Relaxed structures: In3AsSb2

Biaxial strain was applied to In3AsSb2 in the (100) plane. Positive strain is tensile. Indices refer to the conventional cell of the ordered crystal (I-4m2). On the cubic axes of the simpler crystal in which As and Sb aren't told apart, (100) is of the type {110}. The atoms and the rest of the lattice relaxed, so that the only stress is the imposed one.

In3AsSb2 (I-4m2), -0.75% biaxial strain in the (100) plane, relaxed in PBEsol (Quantum ESPRESSO):
{"group": "Imm2", "cell": {"a": 4.486, "b": 4.546, "c": 18.925}, "sites": [["As", "2b", 0, 0.5, 0.2496], ["In", "2a", 0, 0, 0.1746], ["In", "2a", 0, 0, 0.5004], ["In", "2a", 0, 0, 0.8262], ["Sb", "2b", 0, 0.5, 0.5866], ["Sb", "2b", 0, 0.5, 0.9125]]}

In3AsSb2 (I-4m2), +0.75% biaxial strain in the (100) plane, relaxed in PBEsol (Quantum ESPRESSO):
{"group": "Imm2", "cell": {"a": 4.495, "b": 4.553, "c": 19.211}, "sites": [["As", "2a", 0, 0, 0.2496], ["In", "2b", 0, 0.5, 0.1744], ["In", "2b", 0, 0.5, 0.5004], ["In", "2b", 0, 0.5, 0.8263], ["Sb", "2a", 0, 0, 0.5866], ["Sb", "2a", 0, 0, 0.9126]]}

In3AsSb2 (I-4m2), +1.5% biaxial strain in the (100) plane, relaxed in PBEsol (Quantum ESPRESSO):
{"group": "Imm2", "cell": {"a": 4.473, "b": 4.587, "c": 19.354}, "sites": [["As", "2a", 0, 0, 0.2494], ["In", "2b", 0, 0.5, 0.1746], ["In", "2b", 0, 0.5, 0.5007], ["In", "2b", 0, 0.5, 0.8267], ["Sb", "2a", 0, 0, 0.5862], ["Sb", "2a", 0, 0, 0.9124]]}

In3AsSb2 (I-4m2), +1.5% biaxial strain in the (100) plane, other dimensions held, relaxed in PBEsol (Quantum ESPRESSO):
{"group": "Imm2", "cell": {"a": 4.519, "b": 4.587, "c": 19.354}, "sites": [["As", "2a", 0, 0, 0.2496], ["In", "2b", 0, 0.5, 0.1743], ["In", "2b", 0, 0.5, 0.5005], ["In", "2b", 0, 0.5, 0.8264], ["Sb", "2a", 0, 0, 0.5865], ["Sb", "2a", 0, 0, 0.9127]]}
